LaY5Sn3N2 (Imm2)

This crystal was modelled from La6Sn3O2 (I4/mmm) by replacing O by N, then replacing 83.3% of the La by Y in an ordered pattern.

Method
Structure relaxed by r2SCAN in the program VASP. Relaxed separately: PBEsol (VASP) and the machine-learned potential SevenNet-0.

Computing times, on virtual CPUs of a shared Intel Xeon server
Method | k-points | One run
r2SCAN (VASP) | 6×6×6 | 3.6 min on 16 CPUs
PBEsol (VASP) | 6×6×6 | 2.9 min on 8 CPUs
HSE06 (VASP) | 6×6×6 | 86 min on 16 CPUs
SevenNet-0 | n/a | under 1 s on 1 CPU
One run is the wall time to compute the 11-atom cell from scratch, at fixed geometry with those k-points, plus any analysis of its bands, orbitals and charges, which differs between methods. HSE06 (VASP) takes its exact exchange from every second k-point along each axis.

The density of states is a broadened average over interpolated bands, and can be 20% or more from the value at the Fermi level itself.

Structure
The crystal is orthorhombic, Imm2 (No. 44), with a = 4.747 Å, b = 4.757 Å, c = 25.117 Å. Its sites are N 2a (0, 0, 0.6053), 2a (0, 0, 0.3970); Sn 2a (0, 0, 0.9962), 2a (0, 0, 0.8220), 2a (0, 0, 0.1800); Y 2a (0, 0, 0.6947), 2a (0, 0, 0.3075), 2b (0, 1/2, 0.4151), 2b (1/2, 0, 0.0895), 2b (1/2, 0, 0.4116); La 2b (0, 1/2, 0.0810).

Stability
At 0 K, SevenNet-0 finds no imaginary vibration in a supercell of 44 atoms. Its r2SCAN energy of mixing from La6Sn3N2 and Y6Sn3N2 in the I4/mmm structure is +34 meV/atom.

Properties
Method | Formation energy (eV/atom) | Volume per atom (Å³) | Bulk modulus (GPa) | Density of states within 0.4 eV of E_F (states/eV per atom)
r2SCAN | −1.224 | 25.78 | n/a | 0.16
PBEsol | −1.108 | 24.90 | n/a | 0.24
SevenNet-0 | −1.083 | 25.86 | 65 | n/a

It has no band gap in r2SCAN, and the states at the Fermi level are mainly Y d and Sn p.